Relaxed structures: Hf6NbSn2

One point defect at a time was put into Hf6NbSn2: Hf vacancy (11-fold site); Nb-on-Hf antisite (11-fold site). The perfect cell has 27 atoms. Its lattice was held, and the atoms relaxed.

Hf6NbSn2 (P31m), relaxed in r2SCAN (VASP):
{"group": "P31m", "cell": {"a": 7.656, "c": 3.884}, "sites": [["Hf", "3c", 0, 0.3996, 0.0002], ["Hf", "3c", 0, 0.7526, 0.4999], ["Nb", "1a", 0, 0, 0.9998], ["Sn", "2b", "1/3", "2/3", 0.5001]]}

Hf6NbSn2 (P31m), relaxed in PBEsol (VASP):
{"group": "P31m", "cell": {"a": 7.758, "c": 3.665}, "sites": [["Hf", "3c", 0, 0.3926, 0.0003], ["Hf", "3c", 0, 0.7463, 0.4998], ["Nb", "1a", 0, 0, 0.9996], ["Sn", "2b", "1/3", "2/3", 0.5002]]}

A neutral Hf vacancy (11-fold site) in Hf6NbSn2 (P31m), 27-atom cell, relaxed in r2SCAN (VASP):
26
Lattice="7.6557 0 3.8839 -3.8278 6.63 3.8839 -3.8278 -6.63 3.8839" pbc="T T T"
Hf 0.93 -1.661 1.932
Hf 0.93 1.661 1.932
Hf -1.559 -2.621 3.889
Nb 0.005 0 3.859
Hf 3.035 0 3.885
Nb 7.629 0 3.874
Hf -1.559 2.621 3.889
Sn -0.006 -4.451 5.777
Sn 3.831 -2.199 5.817
Hf 0.929 -1.649 5.819
Hf 5.767 0 5.753
Hf 0.929 1.649 5.819
Sn 3.831 2.199 5.817
Sn -0.006 4.451 5.777
Sn -3.838 -2.176 5.88
Hf -1.899 0 5.886
Sn -3.838 2.176 5.88
Hf 2.33 -3.958 7.764
Hf -1.485 -2.662 7.771
Nb 0.035 0 7.797
Hf 3.089 0 7.763
Hf -1.485 2.662 7.771
Hf 2.33 3.958 7.764
Hf 0.947 -1.642 9.721
Hf -1.897 0 9.743
Hf 0.947 1.642 9.721

A neutral Hf vacancy (11-fold site) in Hf6NbSn2 (P31m), 27-atom cell, relaxed in PBEsol (VASP):
26
Lattice="7.7584 0 3.6646 -3.8792 6.719 3.6646 -3.8792 -6.719 3.6646" pbc="T T T"
Nb 0.032 0 3.644
Hf 3.02 0 3.632
Hf -1.582 -2.57 3.697
Hf -1.582 2.57 3.697
Sn -0.003 -4.572 5.367
Hf 5.822 0 5.423
Sn -0.003 4.572 5.367
Hf -2.941 -4.934 5.545
Sn 3.88 -2.198 5.488
Hf 0.968 -1.736 5.488
Hf -1.96 0 5.52
Hf 0.968 1.736 5.488
Sn 3.88 2.198 5.488
Hf -2.941 4.934 5.545
Sn -3.942 -2.151 5.636
Sn -3.942 2.151 5.636
Hf 2.396 -4.062 7.324
Hf -1.455 -2.679 7.311
Nb -7.692 0 7.348
Nb 0.03 0 7.326
Hf 3.055 0 7.344
Hf -1.455 2.679 7.311
Hf 2.396 4.062 7.324
Hf 0.936 -1.743 9.116
Hf 0.936 1.743 9.116
Hf -1.907 0 9.226

A neutral Nb-on-Hf antisite (11-fold site) in Hf6NbSn2 (P31m), 27-atom cell, relaxed in r2SCAN (VASP):
27
Lattice="7.6557 0 3.8839 -3.8278 6.63 3.8839 -3.8278 -6.63 3.8839" pbc="T T T"
Hf -1.949 0 2.02
Hf -1.52 -2.618 3.893
Nb 0.026 0 3.868
Hf 3.082 0 3.854
Nb 7.443 0 3.883
Hf -1.52 2.618 3.893
Hf -2.85 -5.035 5.734
Hf -2.85 5.035 5.734
Sn 0.003 -4.417 5.78
Sn 3.82 -2.231 5.839
Hf 0.954 -1.634 5.816
Hf -1.897 0 5.848
Hf 0.954 1.634 5.816
Sn 3.82 2.231 5.839
Sn 0.003 4.417 5.78
Sn -3.817 -2.221 5.857
Sn -3.817 2.221 5.857
Hf -1.498 -2.664 7.749
Hf -1.498 2.664 7.749
Hf 2.251 -3.969 7.777
Nb -4.526 0 7.756
Nb 0.037 0 7.789
Hf 3.072 0 7.804
Hf 2.251 3.969 7.777
Hf -1.953 0 9.602
Hf 0.989 -1.594 9.819
Hf 0.989 1.594 9.819

A neutral Nb-on-Hf antisite (11-fold site) in Hf6NbSn2 (P31m), 27-atom cell, relaxed in PBEsol (VASP):
27
Lattice="7.7584 0 3.6646 -3.8792 6.719 3.6646 -3.8792 -6.719 3.6646" pbc="T T T"
Hf 3.056 0 3.649
Hf -1.529 -2.612 3.673
Nb 0.003 0 3.66
Nb 7.658 0 3.668
Hf -1.529 2.612 3.673
Hf -2.871 -5.048 5.454
Sn 0.002 -4.493 5.455
Sn 3.875 -2.252 5.506
Sn -3.879 -2.239 5.531
Hf 0.993 -1.704 5.485
Hf -1.982 0 5.517
Hf 5.754 0 5.534
Hf 0.993 1.704 5.485
Sn -3.879 2.239 5.531
Sn 3.875 2.252 5.506
Sn 0.002 4.493 5.455
Hf -2.871 5.048 5.454
Hf 2.327 -4.084 7.333
Hf -1.499 -2.647 7.317
Nb -4.676 0 7.329
Nb 0.02 0 7.328
Hf 3.058 0 7.347
Hf -1.499 2.647 7.317
Hf 2.327 4.084 7.333
Hf -1.994 0 9.099
Hf 1.011 -1.672 9.216
Hf 1.011 1.672 9.216
